Relaxed structures: WMoS4

Biaxial strain was applied to WMoS4 in the (001) plane. Positive strain is tensile. Indices refer to the conventional cell of the ordered crystal (Pm). On the hexagonal axes of the simpler crystal in which Mo and W aren't told apart, (001) is of the type {0001}. The atoms and the rest of the lattice relaxed, so that the only stress is the imposed one.

WMoS4 (Pm), relaxed in PBE+D3(BJ) (VASP):
{"group": "Pm", "cell": {"a": 5.466, "b": 3.155, "c": 6.28, "beta": 106.86}, "sites": [["Mo", "1a", 0.0002, 0, 0.998], ["S", "1a", 0.5791, 0, 0.7372], ["S", "1a", 0.7529, 0, 0.2586], ["S", "1b", 0.0791, 0.5, 0.7372], ["S", "1b", 0.2529, 0.5, 0.2587], ["W", "1b", 0.4984, 0.5, 0.9981]]}

WMoS4 (Pm), relaxed in LDA (GPAW):
{"group": "Pm", "cell": {"a": 5.415, "b": 3.126, "c": 6.276, "beta": 106.71}, "sites": [["Mo", "1a", 0.0002, 0, 0.998], ["S", "1a", 0.5799, 0, 0.7395], ["S", "1a", 0.7521, 0, 0.2563], ["S", "1b", 0.0799, 0.5, 0.7395], ["S", "1b", 0.2521, 0.5, 0.2564], ["W", "1b", 0.4985, 0.5, 0.9981]]}

WMoS4 (Pm), -1% biaxial strain in the (001) plane, relaxed in PBE+D3(BJ) (VASP):
{"group": "Pm", "cell": {"a": 5.411, "b": 3.124, "c": 6.305, "beta": 106.62}, "sites": [["Mo", "1a", 0.0002, 0, 0.998], ["S", "1a", 0.5791, 0, 0.7366], ["S", "1a", 0.7533, 0, 0.2592], ["S", "1b", 0.0788, 0.5, 0.7367], ["S", "1b", 0.2529, 0.5, 0.2592], ["W", "1b", 0.4984, 0.5, 0.9981]]}

WMoS4 (Pm), -0.5% biaxial strain in the (001) plane, relaxed in PBE+D3(BJ) (VASP):
{"group": "Pm", "cell": {"a": 5.438, "b": 3.14, "c": 6.293, "beta": 106.74}, "sites": [["Mo", "1a", 0.0002, 0, 0.998], ["S", "1a", 0.5791, 0, 0.7369], ["S", "1a", 0.7531, 0, 0.2589], ["S", "1b", 0.0789, 0.5, 0.737], ["S", "1b", 0.2529, 0.5, 0.2589], ["W", "1b", 0.4984, 0.5, 0.9981]]}

WMoS4 (Pm), +0.5% biaxial strain in the (001) plane, relaxed in PBE+D3(BJ) (VASP):
{"group": "Pm", "cell": {"a": 5.493, "b": 3.171, "c": 6.269, "beta": 106.98}, "sites": [["Mo", "1a", 0.0003, 0, 0.998], ["S", "1a", 0.5791, 0, 0.7374], ["S", "1a", 0.7528, 0, 0.2584], ["S", "1b", 0.0792, 0.5, 0.7374], ["S", "1b", 0.2529, 0.5, 0.2585], ["W", "1b", 0.4983, 0.5, 0.9981]]}

WMoS4 (Pm), +1% biaxial strain in the (001) plane, relaxed in PBE+D3(BJ) (VASP):
{"group": "Pm", "cell": {"a": 5.52, "b": 3.187, "c": 6.257, "beta": 107.1}, "sites": [["Mo", "1a", 0.0003, 0, 0.998], ["S", "1a", 0.5791, 0, 0.7377], ["S", "1a", 0.7526, 0, 0.2581], ["S", "1b", 0.0794, 0.5, 0.7377], ["S", "1b", 0.2529, 0.5, 0.2582], ["W", "1b", 0.4983, 0.5, 0.9981]]}

WMoS4 (Pm), +1% biaxial strain in the (001) plane, relaxed in LDA (GPAW):
{"group": "Pm", "cell": {"a": 5.469, "b": 3.157, "c": 6.242, "beta": 106.98}, "sites": [["Mo", "1a", 0.0002, 0, 0.998], ["S", "1a", 0.5797, 0, 0.7396], ["S", "1a", 0.7519, 0, 0.2562], ["S", "1b", 0.0801, 0.5, 0.7396], ["S", "1b", 0.2523, 0.5, 0.2564], ["W", "1b", 0.4984, 0.5, 0.9981]]}

WMoS4 (Pm), +1% biaxial strain in the (001) plane, other dimensions held, relaxed in PBE+D3(BJ) (VASP):
{"group": "Pm", "cell": {"a": 5.52, "b": 3.187, "c": 6.286, "beta": 107.03}, "sites": [["Mo", "1a", 0.0003, 0, 0.998], ["S", "1a", 0.5794, 0, 0.7389], ["S", "1a", 0.7522, 0, 0.2569], ["S", "1b", 0.0798, 0.5, 0.7389], ["S", "1b", 0.2525, 0.5, 0.257], ["W", "1b", 0.4983, 0.5, 0.9981]]}
